Relaxed structures: Ta2WB2

The outermost plane of Ta on both faces of a (100) film of Ta2WB2 was replaced by Ti, Nb or Mo. The film has 20 atoms in its cell. They relaxed, at the in-plane lattice that an earlier step gave it.

A (100) film of Ta2WB2, about 12 Å thick (on the ordered crystal's own axes), relaxed in PBEsol:
20
Lattice="6.0698 0 0 0 3.2601 0 0 0 24.2561" pbc="T T F"
Ta 5.076 0 6.659
B 0.591 1.63 7.069
W 3.02 1.63 7.508
B 5.356 1.63 8.31
Ta 1.105 0 8.669
Ta 4.1 0 9.515
B 2.381 1.63 9.928
W 6.069 1.63 10.621
B 3.716 1.63 11.277
Ta 1.971 0 11.684
Ta 5.006 0 12.572
B 0.681 1.63 12.979
W 3.034 1.63 13.635
B 5.416 1.63 14.328
Ta 1.065 0 14.741
Ta 4.14 0 15.587
B 2.321 1.63 15.946
W 6.055 1.63 16.749
B 3.625 1.63 17.187
Ta 2.041 0 17.597

A (100) film of Ta2WB2, about 12 Å thick (on the ordered crystal's own axes), relaxed in r2SCAN:
20
Lattice="6.0698 0 0 0 3.2601 0 0 0 24.2561" pbc="T T F"
Ta 5.084 0 6.624
B 0.595 1.63 7.039
W 3.022 1.63 7.475
B 5.356 1.63 8.283
Ta 1.104 0 8.649
Ta 4.099 0 9.498
B 2.379 1.63 9.918
W 6.067 1.63 10.612
B 3.712 1.63 11.268
Ta 1.968 0 11.681
Ta 5.003 0 12.575
B 0.677 1.63 12.988
W 3.032 1.63 13.644
B 5.414 1.63 14.338
Ta 1.064 0 14.758
Ta 4.139 0 15.607
B 2.321 1.63 15.973
W 6.056 1.63 16.782
B 3.629 1.63 17.217
Ta 2.049 0 17.632

A (100) film of Ta2WB2, about 12 Å thick (on the ordered crystal's own axes), with Ti for the outermost Ta, relaxed in PBEsol:
20
Lattice="6.0698 0 0 0 3.2601 0 0 0 23.9374" pbc="T T F"
Ti 5.102 0 6.504
B 0.584 1.63 6.924
W 2.995 1.63 7.362
B 5.348 1.63 8.122
Ta 1.108 0 8.51
Ta 4.106 0 9.36
B 2.39 1.63 9.765
W 0 1.63 10.46
B 3.715 1.63 11.119
Ta 1.966 0 11.523
Ta 5.001 0 12.414
B 0.68 1.63 12.818
W 3.035 1.63 13.477
B 5.425 1.63 14.172
Ta 1.071 0 14.578
Ta 4.143 0 15.427
B 2.313 1.63 15.816
W 6.03 1.63 16.575
B 3.619 1.63 17.013
Ti 2.067 0 17.434

A (100) film of Ta2WB2, about 12 Å thick (on the ordered crystal's own axes), with Ti for the outermost Ta, relaxed in r2SCAN:
20
Lattice="6.0698 0 0 0 3.2601 0 0 0 23.9374" pbc="T T F"
Ti 5.117 0 6.465
B 0.588 1.63 6.892
W 2.988 1.63 7.325
B 5.351 1.63 8.095
Ta 1.109 0 8.492
Ta 4.105 0 9.341
B 2.387 1.63 9.756
W 6.067 1.63 10.452
B 3.711 1.63 11.109
Ta 1.961 0 11.52
Ta 4.996 0 12.417
B 0.676 1.63 12.828
W 3.032 1.63 13.486
B 5.422 1.63 14.182
Ta 1.07 0 14.596
Ta 4.144 0 15.446
B 2.316 1.63 15.842
W 6.023 1.63 16.612
B 3.623 1.63 17.045
Ti 2.083 0 17.473

A (100) film of Ta2WB2, about 12 Å thick (on the ordered crystal's own axes), with Nb for the outermost Ta, relaxed in PBEsol:
20
Lattice="6.0698 0 0 0 3.2601 0 0 0 23.9374" pbc="T T F"
Nb 5.081 0 6.486
B 0.596 1.63 6.917
W 3.017 1.63 7.354
B 5.357 1.63 8.142
Ta 1.105 0 8.515
Ta 4.098 0 9.356
B 2.38 1.63 9.768
W 6.068 1.63 10.46
B 3.714 1.63 11.117
Ta 1.968 0 11.526
Ta 5.003 0 12.412
B 0.679 1.63 12.82
W 3.033 1.63 13.477
B 5.415 1.63 14.169
Ta 1.063 0 14.581
Ta 4.14 0 15.423
B 2.322 1.63 15.795
W 6.051 1.63 16.584
B 3.631 1.63 17.021
Nb 2.046 0 17.451

A (100) film of Ta2WB2, about 12 Å thick (on the ordered crystal's own axes), with Nb for the outermost Ta, relaxed in r2SCAN:
20
Lattice="6.0698 0 0 0 3.2601 0 0 0 23.9374" pbc="T T F"
Nb 5.092 0 6.445
B 0.603 1.63 6.887
W 3.015 1.63 7.321
B 5.358 1.63 8.115
Ta 1.104 0 8.497
Ta 4.096 0 9.338
B 2.378 1.63 9.759
W 6.065 1.63 10.451
B 3.709 1.63 11.108
Ta 1.965 0 11.523
Ta 5 0 12.414
B 0.675 1.63 12.829
W 3.03 1.63 13.487
B 5.413 1.63 14.178
Ta 1.061 0 14.599
Ta 4.138 0 15.441
B 2.323 1.63 15.822
W 6.05 1.63 16.616
B 3.638 1.63 17.05
Nb 2.057 0 17.492

A (100) film of Ta2WB2, about 12 Å thick (on the ordered crystal's own axes), with Mo for the outermost Ta, relaxed in PBEsol:
20
Lattice="6.0698 0 0 0 3.2601 0 0 0 23.9374" pbc="T T F"
Mo 5.079 0 6.605
B 0.573 1.63 6.913
W 3.051 1.63 7.347
B 5.376 1.63 8.168
Ta 1.102 0 8.508
Ta 4.095 0 9.356
B 2.367 1.63 9.759
W 6.067 1.63 10.462
B 3.712 1.63 11.117
Ta 1.963 0 11.526
Ta 4.998 0 12.412
B 0.677 1.63 12.82
W 3.032 1.63 13.475
B 5.402 1.63 14.178
Ta 1.06 0 14.581
Ta 4.137 0 15.429
B 2.341 1.63 15.769
W 0.016 1.63 16.591
B 3.608 1.63 17.025
Mo 2.044 0 17.332

A (100) film of Ta2WB2, about 12 Å thick (on the ordered crystal's own axes), with Mo for the outermost Ta, relaxed in r2SCAN:
20
Lattice="6.0698 0 0 0 3.2601 0 0 0 23.9374" pbc="T T F"
Mo 5.085 0 6.567
B 0.579 1.63 6.884
W 3.051 1.63 7.316
B 5.378 1.63 8.141
Ta 1.1 0 8.489
Ta 4.093 0 9.339
B 2.365 1.63 9.75
W 6.064 1.63 10.453
B 3.708 1.63 11.109
Ta 1.96 0 11.523
Ta 4.995 0 12.414
B 0.673 1.63 12.829
W 3.03 1.63 13.485
B 5.4 1.63 14.187
Ta 1.059 0 14.598
Ta 4.135 0 15.448
B 2.343 1.63 15.796
W 0.016 1.63 16.621
B 3.613 1.63 17.053
Mo 2.05 0 17.37
